Relaxed structures: TaC

In TaC, one Ta atom in 16 (site 2 of 2) was replaced by P or Ga. All runs used one cell of 32 atoms, in which the atoms and the lattice relaxed.

P substituting for Ta (site 2 of 2) in TaC (P63mc), 1 in 16, relaxed in PBE (VASP):
{"group": "P3m1", "cell": {"a": 6.792, "c": 11.012}, "sites": [["C", "1a", 0, 0, 0.5256], ["C", "1a", 0, 0, 0.9965], ["C", "1b", "1/3", "2/3", 0.7372], ["C", "1c", "2/3", "1/3", 0.2527], ["C", "3d", 0.0023, 0.5012, 0.9977], ["C", "3d", 0.0084, 0.5042, 0.5054], ["C", "3d", 0.1673, 0.3346, 0.2492], ["C", "3d", 0.287, 0.1435, 0.7422], ["P", "1a", 0, 0, 0.6867], ["Ta", "1a", 0, 0, 0.1888], ["Ta", "1b", "1/3", "2/3", 0.9275], ["Ta", "1c", "2/3", "1/3", 0.4428], ["Ta", "3d", 0.1621, 0.3243, 0.4376], ["Ta", "3d", 0.3331, 0.1665, 0.9332], ["Ta", "3d", 0.5006, 0.0012, 0.1893], ["Ta", "3d", 0.5081, 0.0162, 0.6956]]}

Ga substituting for Ta (site 2 of 2) in TaC (P63mc), 1 in 16, relaxed in PBE (VASP):
{"group": "P3m1", "cell": {"a": 6.882, "c": 10.952}, "sites": [["C", "1a", 0, 0, 0.4886], ["C", "1a", 0, 0, 0.9993], ["C", "1b", "1/3", "2/3", 0.7436], ["C", "1c", "2/3", "1/3", 0.2499], ["C", "3d", 0.1672, 0.3343, 0.2476], ["C", "3d", 0.3225, 0.1613, 0.7488], ["C", "3d", 0.5002, 0.0005, 0.9966], ["C", "3d", 0.5003, 0.0006, 0.5054], ["Ga", "1a", 0, 0, 0.682], ["Ta", "1a", 0, 0, 0.1925], ["Ta", "1b", "1/3", "2/3", 0.9342], ["Ta", "1c", "2/3", "1/3", 0.4393], ["Ta", "3d", 0.1692, 0.3385, 0.4365], ["Ta", "3d", 0.3308, 0.1654, 0.938], ["Ta", "3d", 0.501, 0.002, 0.1894], ["Ta", "3d", 0.5034, 0.0069, 0.6974]]}
